Relaxed structures: BN

Hydrostatic pressure was applied to BN. The atoms and the lattice relaxed at each pressure.

BN (R3m), at 1 GPa, relaxed in r2SCAN+rVV10 (VASP):
{"group": "R3m", "cell": {"a": 2.5, "c": 9.474}, "sites": [["B", "3a", 0, 0, 0.9998], ["N", "3a", 0, 0, 0.3327]]}

BN (R3m), at 1 GPa, relaxed in rev-vdW-DF2 (Quantum ESPRESSO):
{"group": "R3m", "cell": {"a": 2.511, "c": 9.504}, "sites": [["B", "3a", 0, 0, 0.9998], ["N", "3a", 0, 0, 0.3327]]}

BN (R3m), at 1 GPa, relaxed in LDA (GPAW):
{"group": "R3m", "cell": {"a": 2.487, "c": 9.333}, "sites": [["B", "3a", 0, 0, 0.9999], ["N", "3a", 0, 0, 0.3326]]}

BN (R3m), at 2 GPa, relaxed in r2SCAN+rVV10 (VASP):
{"group": "R3m", "cell": {"a": 2.498, "c": 9.309}, "sites": [["B", "3a", 0, 0, 0.0004], ["N", "3a", 0, 0, 0.6677]]}

BN (R3m), at 2 GPa, relaxed in rev-vdW-DF2 (Quantum ESPRESSO):
{"group": "R3m", "cell": {"a": 2.509, "c": 9.32}, "sites": [["B", "3a", 0, 0, 0.0004], ["N", "3a", 0, 0, 0.6677]]}

BN (R3m), at 2 GPa, relaxed in LDA (GPAW):
{"group": "R3m", "cell": {"a": 2.485, "c": 9.149}, "sites": [["B", "3a", 0, 0, 0.0003], ["N", "3a", 0, 0, 0.6678]]}

BN (R3m), at 4 GPa, relaxed in r2SCAN+rVV10 (VASP):
{"group": "R3m", "cell": {"a": 2.494, "c": 9.051}, "sites": [["B", "3a", 0, 0, 0.0003], ["N", "3a", 0, 0, 0.6678]]}

BN (R3m), at 4 GPa, relaxed in rev-vdW-DF2 (Quantum ESPRESSO):
{"group": "R3m", "cell": {"a": 2.505, "c": 9.04}, "sites": [["B", "3a", 0, 0, 0.0003], ["N", "3a", 0, 0, 0.6678]]}

BN (R3m), at 4 GPa, relaxed in LDA (GPAW):
{"group": "R3m", "cell": {"a": 2.481, "c": 8.873}, "sites": [["B", "3a", 0, 0, 0.0002], ["N", "3a", 0, 0, 0.6679]]}
